Relaxed structures: CaIrSi3

In CaIrSi3, one Si atom in 15 (5-fold site) was replaced by Ga, As or In. All runs used one cell of 25 atoms, in which the atoms and the lattice relaxed.

CaIrSi3 (I4mm), relaxed in PBE:
{"group": "I4mm", "cell": {"a": 4.218, "c": 9.891}, "sites": [["Ca", "2a", 0, 0, 0.0029], ["Ir", "2a", 0, 0, 0.6503], ["Si", "2a", 0, 0, 0.4118], ["Si", "4b", 0, 0.5, 0.2622]]}

CaIrSi3 (I4mm), relaxed in r2SCAN:
{"group": "I4mm", "cell": {"a": 4.189, "c": 9.867}, "sites": [["Ca", "2a", 0, 0, 0.0025], ["Ir", "2a", 0, 0, 0.6505], ["Si", "2a", 0, 0, 0.4127], ["Si", "4b", 0, 0.5, 0.2619]]}

Ga substituting for Si (5-fold site) in CaIrSi3 (I4mm), 1 in 15, relaxed in PBE:
{"group": "I4", "cell": {"a": 9.465, "c": 9.923}, "sites": [["Ca", "2a", 0, 0, 0.8076], ["Ca", "8c", 0.0995, 0.3009, 0.302], ["Ga", "2a", 0, 0, 0.2095], ["Ir", "2a", 0, 0, 0.4587], ["Ir", "8c", 0.1001, 0.301, 0.95], ["Si", "4b", 0, 0.5, 0.0629], ["Si", "8c", 0.0992, 0.7987, 0.5634], ["Si", "8c", 0.1003, 0.2989, 0.7125], ["Si", "8c", 0.1063, 0.7876, 0.0586]]}

As substituting for Si (5-fold site) in CaIrSi3 (I4mm), 1 in 15, relaxed in PBE:
{"group": "I4", "cell": {"a": 9.448, "c": 9.946}, "sites": [["As", "2a", 0, 0, 0.2085], ["Ca", "2a", 0, 0, 0.8041], ["Ca", "8c", 0.0985, 0.3, 0.301], ["Ir", "2a", 0, 0, 0.4535], ["Ir", "8c", 0.1014, 0.3005, 0.9515], ["Si", "4b", 0, 0.5, 0.0633], ["Si", "8c", 0.0989, 0.8008, 0.5651], ["Si", "8c", 0.0996, 0.2993, 0.7137], ["Si", "8c", 0.1049, 0.7883, 0.0575]]}

In substituting for Si (5-fold site) in CaIrSi3 (I4mm), 1 in 15, relaxed in PBE:
{"group": "I4", "cell": {"a": 9.535, "c": 9.955}, "sites": [["Ca", "2a", 0, 0, 0.8107], ["Ca", "8c", 0.0988, 0.3053, 0.3011], ["In", "2a", 0, 0, 0.2002], ["Ir", "2a", 0, 0, 0.4655], ["Ir", "8c", 0.101, 0.3023, 0.9513], ["Si", "4b", 0, 0.5, 0.0642], ["Si", "8c", 0.0975, 0.7983, 0.5656], ["Si", "8c", 0.1005, 0.297, 0.7148], ["Si", "8c", 0.1128, 0.7739, 0.0529]]}

In substituting for Si (5-fold site) in CaIrSi3 (I4mm), 1 in 15, relaxed in r2SCAN:
{"group": "I4", "cell": {"a": 9.471, "c": 9.914}, "sites": [["Ca", "2a", 0, 0, 0.811], ["Ca", "8c", 0.0985, 0.3045, 0.3007], ["In", "2a", 0, 0, 0.2004], ["Ir", "2a", 0, 0, 0.4649], ["Ir", "8c", 0.1008, 0.3021, 0.9515], ["Si", "4b", 0, 0.5, 0.0637], ["Si", "8c", 0.0994, 0.7993, 0.565], ["Si", "8c", 0.0995, 0.2971, 0.7154], ["Si", "8c", 0.1134, 0.773, 0.0533]]}
